Relaxed structures: TiAl7

In TiAl7, one Ti atom in 4 was replaced by Zr or Ta. All runs used one cell of 32 atoms, in which the atoms and the lattice relaxed.

TiAl7 (P2/m), relaxed in r2SCAN+SOC:
{"group": "P2/m", "cell": {"a": 4.932, "b": 2.856, "c": 9.201, "beta": 98.97}, "sites": [["Al", "1b", 0, 0.5, 0], ["Al", "1d", 0.5, 0, 0], ["Al", "1h", 0.5, 0.5, 0.5], ["Al", "2m", 0.2455, 0, 0.2477], ["Al", "2n", 0.2509, 0.5, 0.7495], ["Ti", "1c", 0, 0, 0.5]]}

TiAl7 (P2/m), relaxed in HSE06:
{"group": "P2/m", "cell": {"a": 4.952, "b": 2.872, "c": 9.223, "beta": 98.77}, "sites": [["Al", "1b", 0, 0.5, 0], ["Al", "1d", 0.5, 0, 0], ["Al", "1h", 0.5, 0.5, 0.5], ["Al", "2m", 0.2439, 0, 0.2479], ["Al", "2n", 0.2506, 0.5, 0.7485], ["Ti", "1c", 0, 0, 0.5]]}

TiAl7 (P2/m), relaxed in HISS:
{"group": "P2/m", "cell": {"a": 4.938, "b": 2.855, "c": 9.202, "beta": 98.61}, "sites": [["Al", "1b", 0, 0.5, 0], ["Al", "1d", 0.5, 0, 0], ["Al", "1h", 0.5, 0.5, 0.5], ["Al", "2m", 0.2431, 0, 0.248], ["Al", "2n", 0.2516, 0.5, 0.7487], ["Ti", "1c", 0, 0, 0.5]]}

Zr substituting for Ti in TiAl7 (P2/m), 1 in 4, relaxed in r2SCAN:
{"group": "C2/m", "cell": {"a": 9.912, "b": 11.504, "c": 9.772, "beta": 111.02}, "sites": [["Al", "2a", 0, 0, 0], ["Al", "2b", 0, 0.5, 0], ["Al", "4g", 0, 0.2516, 0], ["Al", "4i", 0.246, 0.5, 0.2424], ["Al", "4i", 0.2497, 0.5, 0.751], ["Al", "8j", 0.0008, 0.3757, 0.7498], ["Al", "8j", 0.0017, 0.1282, 0.2461], ["Al", "8j", 0.2471, 0.3729, 0.5006], ["Al", "8j", 0.2478, 0.248, 0.7524], ["Al", "8j", 0.2497, 0.375, 0.9985], ["Ti", "2d", 0, 0.5, 0.5], ["Ti", "4h", 0, 0.2529, 0.5], ["Zr", "2c", 0, 0, 0.5]]}

Zr substituting for Ti in TiAl7 (P2/m), 1 in 4, relaxed in PBEsol:
{"group": "C2/m", "cell": {"a": 9.924, "b": 11.528, "c": 9.775, "beta": 111.04}, "sites": [["Al", "2a", 0, 0, 0], ["Al", "2b", 0, 0.5, 0], ["Al", "4g", 0, 0.2515, 0], ["Al", "4i", 0.2467, 0.5, 0.243], ["Al", "4i", 0.2489, 0.5, 0.7511], ["Al", "8j", 0.0003, 0.3757, 0.7481], ["Al", "8j", 0.002, 0.1281, 0.2476], ["Al", "8j", 0.2472, 0.3731, 0.5009], ["Al", "8j", 0.2472, 0.248, 0.7521], ["Al", "8j", 0.2495, 0.375, 0.9986], ["Ti", "2d", 0, 0.5, 0.5], ["Ti", "4h", 0, 0.2525, 0.5], ["Zr", "2c", 0, 0, 0.5]]}

Zr substituting for Ti in TiAl7 (P2/m), 1 in 4, relaxed in r2SCAN+SOC:
{"group": "C2/m", "cell": {"a": 9.923, "b": 11.498, "c": 9.769, "beta": 111.06}, "sites": [["Al", "2a", 0, 0, 0], ["Al", "2b", 0, 0.5, 0], ["Al", "4g", 0, 0.2515, 0], ["Al", "4i", 0.2461, 0.5, 0.2423], ["Al", "4i", 0.2493, 0.5, 0.7513], ["Al", "8j", 0.0004, 0.3757, 0.7498], ["Al", "8j", 0.0019, 0.1281, 0.2462], ["Al", "8j", 0.2472, 0.373, 0.5007], ["Al", "8j", 0.2475, 0.248, 0.7526], ["Al", "8j", 0.2496, 0.375, 0.9985], ["Ti", "2d", 0, 0.5, 0.5], ["Ti", "4h", 0, 0.253, 0.5], ["Zr", "2c", 0, 0, 0.5]]}

Zr substituting for Ti in TiAl7 (P2/m), 1 in 4, relaxed in HSE06:
{"group": "C2/m", "cell": {"a": 9.972, "b": 11.553, "c": 9.807, "beta": 111.27}, "sites": [["Al", "2a", 0, 0, 0], ["Al", "2b", 0, 0.5, 0], ["Al", "4g", 0, 0.2513, 0], ["Al", "4i", 0.247, 0.5, 0.242], ["Al", "4i", 0.248, 0.5, 0.7515], ["Al", "8j", 0, 0.3757, 0.2511], ["Al", "8j", 0.0022, 0.1281, 0.2473], ["Al", "8j", 0.2465, 0.2481, 0.7525], ["Al", "8j", 0.2475, 0.3731, 0.5008], ["Al", "8j", 0.2495, 0.375, 0.9986], ["Ti", "2d", 0, 0.5, 0.5], ["Ti", "4h", 0, 0.2539, 0.5], ["Zr", "2c", 0, 0, 0.5]]}

Zr substituting for Ti in TiAl7 (P2/m), 1 in 4, relaxed in HISS:
{"group": "C2/m", "cell": {"a": 9.946, "b": 11.496, "c": 9.8, "beta": 111.38}, "sites": [["Al", "2a", 0, 0, 0], ["Al", "2b", 0, 0.5, 0], ["Al", "4g", 0, 0.2512, 0], ["Al", "4i", 0.2473, 0.5, 0.2417], ["Al", "4i", 0.2474, 0.5, 0.7512], ["Al", "8j", 0.0004, 0.3757, 0.2505], ["Al", "8j", 0.0023, 0.128, 0.2471], ["Al", "8j", 0.2462, 0.2483, 0.7523], ["Al", "8j", 0.2477, 0.373, 0.5006], ["Al", "8j", 0.2495, 0.375, 0.9986], ["Ti", "2d", 0, 0.5, 0.5], ["Ti", "4h", 0, 0.2548, 0.5], ["Zr", "2c", 0, 0, 0.5]]}

Ta substituting for Ti in TiAl7 (P2/m), 1 in 4, relaxed in r2SCAN:
{"group": "C2/m", "cell": {"a": 9.852, "b": 11.435, "c": 9.755, "beta": 111.03}, "sites": [["Al", "2a", 0, 0, 0], ["Al", "2b", 0, 0.5, 0], ["Al", "4g", 0, 0.2502, 0], ["Al", "4i", 0.2481, 0.5, 0.7534], ["Al", "4i", 0.2498, 0, 0.7522], ["Al", "8j", 0.0007, 0.1248, 0.2503], ["Al", "8j", 0.0012, 0.3746, 0.2509], ["Al", "8j", 0.2494, 0.2509, 0.7524], ["Al", "8j", 0.2496, 0.3755, 0.5006], ["Al", "8j", 0.2499, 0.125, 0.9995], ["Ta", "2c", 0, 0, 0.5], ["Ti", "2d", 0, 0.5, 0.5], ["Ti", "4h", 0, 0.2489, 0.5]]}

Ta substituting for Ti in TiAl7 (P2/m), 1 in 4, relaxed in PBEsol:
{"group": "C2/m", "cell": {"a": 9.858, "b": 11.469, "c": 9.759, "beta": 111.04}, "sites": [["Al", "2a", 0, 0, 0], ["Al", "2b", 0, 0.5, 0], ["Al", "4g", 0, 0.2503, 0], ["Al", "4i", 0.2478, 0.5, 0.753], ["Al", "4i", 0.2498, 0, 0.7521], ["Al", "8j", 0.0008, 0.1248, 0.2516], ["Al", "8j", 0.0012, 0.3747, 0.2525], ["Al", "8j", 0.2492, 0.2508, 0.752], ["Al", "8j", 0.2495, 0.3755, 0.5007], ["Al", "8j", 0.2499, 0.125, 0.9995], ["Ta", "2c", 0, 0, 0.5], ["Ti", "2d", 0, 0.5, 0.5], ["Ti", "4h", 0, 0.2487, 0.5]]}

Ta substituting for Ti in TiAl7 (P2/m), 1 in 4, relaxed in r2SCAN+SOC:
{"group": "C2/m", "cell": {"a": 9.856, "b": 11.434, "c": 9.75, "beta": 111.04}, "sites": [["Al", "2a", 0, 0, 0], ["Al", "2b", 0, 0.5, 0], ["Al", "4g", 0, 0.2501, 0], ["Al", "4i", 0.2481, 0.5, 0.7535], ["Al", "4i", 0.2498, 0, 0.7523], ["Al", "8j", 0.0007, 0.1247, 0.2501], ["Al", "8j", 0.0012, 0.3746, 0.2508], ["Al", "8j", 0.2494, 0.2509, 0.7525], ["Al", "8j", 0.2495, 0.3756, 0.5006], ["Al", "8j", 0.2499, 0.125, 0.9994], ["Ta", "2c", 0, 0, 0.5], ["Ti", "2d", 0, 0.5, 0.5], ["Ti", "4h", 0, 0.2488, 0.5]]}

Ta substituting for Ti in TiAl7 (P2/m), 1 in 4, relaxed in HSE06:
{"group": "C2/m", "cell": {"a": 9.899, "b": 11.494, "c": 9.791, "beta": 111.22}, "sites": [["Al", "2a", 0, 0, 0], ["Al", "2b", 0, 0.5, 0], ["Al", "4g", 0, 0.2503, 0], ["Al", "4i", 0.2472, 0.5, 0.7537], ["Al", "4i", 0.2491, 0, 0.7524], ["Al", "8j", 0.001, 0.1247, 0.2513], ["Al", "8j", 0.0018, 0.3745, 0.2518], ["Al", "8j", 0.2488, 0.2513, 0.7525], ["Al", "8j", 0.2497, 0.3757, 0.5007], ["Al", "8j", 0.2498, 0.1251, 0.9994], ["Ta", "2c", 0, 0, 0.5], ["Ti", "2d", 0, 0.5, 0.5], ["Ti", "4h", 0, 0.2493, 0.5]]}

Ta substituting for Ti in TiAl7 (P2/m), 1 in 4, relaxed in HISS:
{"group": "C2/m", "cell": {"a": 9.867, "b": 11.43, "c": 9.781, "beta": 111.27}, "sites": [["Al", "2a", 0, 0, 0], ["Al", "2b", 0, 0.5, 0], ["Al", "4g", 0, 0.2501, 0], ["Al", "4i", 0.2468, 0.5, 0.7536], ["Al", "4i", 0.2487, 0, 0.7524], ["Al", "8j", 0.0013, 0.1246, 0.2512], ["Al", "8j", 0.0022, 0.3745, 0.2514], ["Al", "8j", 0.2484, 0.2515, 0.7523], ["Al", "8j", 0.2497, 0.3757, 0.5006], ["Al", "8j", 0.2498, 0.1251, 0.9993], ["Ta", "2c", 0, 0, 0.5], ["Ti", "2d", 0, 0.5, 0.5], ["Ti", "4h", 0, 0.2497, 0.5]]}
